Orthorhombic CSi9 from first principles

CSi9 was derived from GeSi9 (Imm2; itself made from Si by substitution) by replacing Ge by C.

How was it computed?
VASP relaxed the cell in PBEsol, with PBE PAW potentials (C, Si), a 520 eV cutoff, Gaussian smearing of 0.1 eV. A copy was also relaxed with the machine-learned potential PET-OMAD-S.

Computing times, on virtual CPUs of a shared server
Method | k-points | One run
PBEsol (VASP) | 8×8×8 | 4.8 min on 1 CPU
PET-OMAD-S | n/a | under 1 s on 1 CPU
One run is the wall time to compute the 10-atom cell from scratch, at fixed geometry with those k-points, plus any analysis of its bands, orbitals and charges, which differs between methods.

The density of states is a broadened average over interpolated bands, and can be 20% or more from the value at the Fermi level itself. The formation energy's elemental references include diamond-cubic C.

What does the calculation predict?
Property | Method and value
Formation energy (eV/atom) | PBEsol gives 0.105, PET-OMAD-S gives 0.091
Volume per atom (Å³) | PBEsol gives 17.70, PET-OMAD-S gives 17.64
Bulk modulus (GPa) | PET-OMAD-S gives 99
Density of states at E_F (states/eV per atom) | PBEsol gives 0.04

It has no band gap in PBEsol, and the states at the Fermi level are mainly Si p. The tight-binding model GFN1-xTB disagrees on the volume per atom, giving 19.40 Å³.

What is known of its stability?
At 0 K, PET-OMAD-S finds no imaginary vibration in a supercell of 80 atoms. In PBEsol it is unstable against its elements.

Where are the atoms?
data_CSi9
_symmetry_space_group_name_H-M 'Imm2'
_symmetry_Int_Tables_number 44
_cell_length_a 3.666
_cell_length_b 18.57
_cell_length_c 5.199
_cell_angle_alpha 90
_cell_angle_beta 90
_cell_angle_gamma 90
loop_
_atom_site_label
_atom_site_fract_x
_atom_site_fract_y
_atom_site_fract_z
Si1 0 0.4175 0.7295
Si2 0 0.0915 0.5043
Si3 0 0.2004 0.7291
Si4 0 0.3081 0.4987
Si5 0 0 0.8182
C1 0.5 0 0.0085